Ga5AlN2Sb4 (C2)

Ga5AlN2Sb4 was built from Ga5AlP2Sb4 (C2; itself made from GaSb by substitution) by replacing P by N.

The geometry is from r2SCAN (VASP, 520 eV cutoff) under symmetry constraints. Values from PBEsol (VASP) and the machine-learned potential PET-MAD-S 1.6 follow a separate relaxation.

Computing times, on virtual CPUs of a shared Intel Xeon server
Method | k-points | One run
r2SCAN (VASP) | 5×5×5 | 4.4 min on 8 CPUs
PBEsol (VASP) | 5×5×5 | 4.2 min on 4 CPUs
PET-MAD-S 1.6 | n/a | under 1 s on 1 CPU
One run is the wall time to compute the 12-atom cell from scratch, at fixed geometry with those k-points, plus any analysis of its bands, orbitals and charges, which differs between methods.

The density of states is a broadened average over interpolated bands, and can be 20% or more from the value at the Fermi level itself.

Method | Formation energy (eV/atom) | Volume per atom (Å³) | Bulk modulus (GPa) | Density of states within 0.4 eV of E_F (states/eV per atom)
r2SCAN | −0.182 | 21.25 | n/a | 0.16
PBEsol | −0.127 | 20.96 | n/a | 0.18
PET-MAD-S 1.6 | −0.164 | 21.18 | 71 | n/a

It has no band gap in r2SCAN, and the states at the Fermi level are mainly Sb p and Ga p.

At 0 K, PET-MAD-S 1.6 finds no imaginary vibration in a supercell of 24 atoms.

The crystal is monoclinic, C2 (No. 5), with a = 16.145 Å, b = 5.681 Å, c = 5.560 Å, β = 90.4°. Its sites are Al 2a (0, 0.584, 0); N 4c (0.0658, 0.419, 0.243); Ga 4c (0.1505, 0.217, 0.075), 2b (0, 0.232, 1/2), 4c (0.3520, 0.123, 0.578); Sb 4c (0.2426, 0.418, 0.747), 4c (0.4162, 0.415, 0.247).